Relaxed structures: Si2CGe

Hydrostatic pressure was applied to Si2CGe. The atoms and the lattice relaxed at each pressure.

Si2CGe (P-6m2), unstable to distortion according to a learned potential, relaxed in rev-vdW-DF2 (Quantum ESPRESSO):
{"group": "P-6m2", "cell": {"a": 3.626, "c": 7.411}, "sites": [["C", "1b", 0, 0, 0.5], ["Ge", "1a", 0, 0, 0], ["Si", "1c", "1/3", "2/3", 0], ["Si", "1f", "2/3", "1/3", 0.5]]}

Si2CGe (P-6m2), at 2 GPa, relaxed in rev-vdW-DF2 (Quantum ESPRESSO):
{"group": "P-6m2", "cell": {"a": 3.617, "c": 6.626}, "sites": [["C", "1b", 0, 0, 0.5], ["Ge", "1a", 0, 0, 0], ["Si", "1c", "1/3", "2/3", 0], ["Si", "1f", "2/3", "1/3", 0.5]]}

Si2CGe (P-6m2), at 4 GPa, relaxed in rev-vdW-DF2 (Quantum ESPRESSO):
{"group": "P-6m2", "cell": {"a": 3.919, "c": 4.48}, "sites": [["C", "1b", 0, 0, 0.5], ["Ge", "1a", 0, 0, 0], ["Si", "1c", "1/3", "2/3", 0], ["Si", "1f", "2/3", "1/3", 0.5]]}

Si2CGe (P-6m2), at 8 GPa, relaxed in rev-vdW-DF2 (Quantum ESPRESSO):
{"group": "P-6m2", "cell": {"a": 3.883, "c": 4.415}, "sites": [["C", "1b", 0, 0, 0.5], ["Ge", "1a", 0, 0, 0], ["Si", "1c", "1/3", "2/3", 0], ["Si", "1f", "2/3", "1/3", 0.5]]}
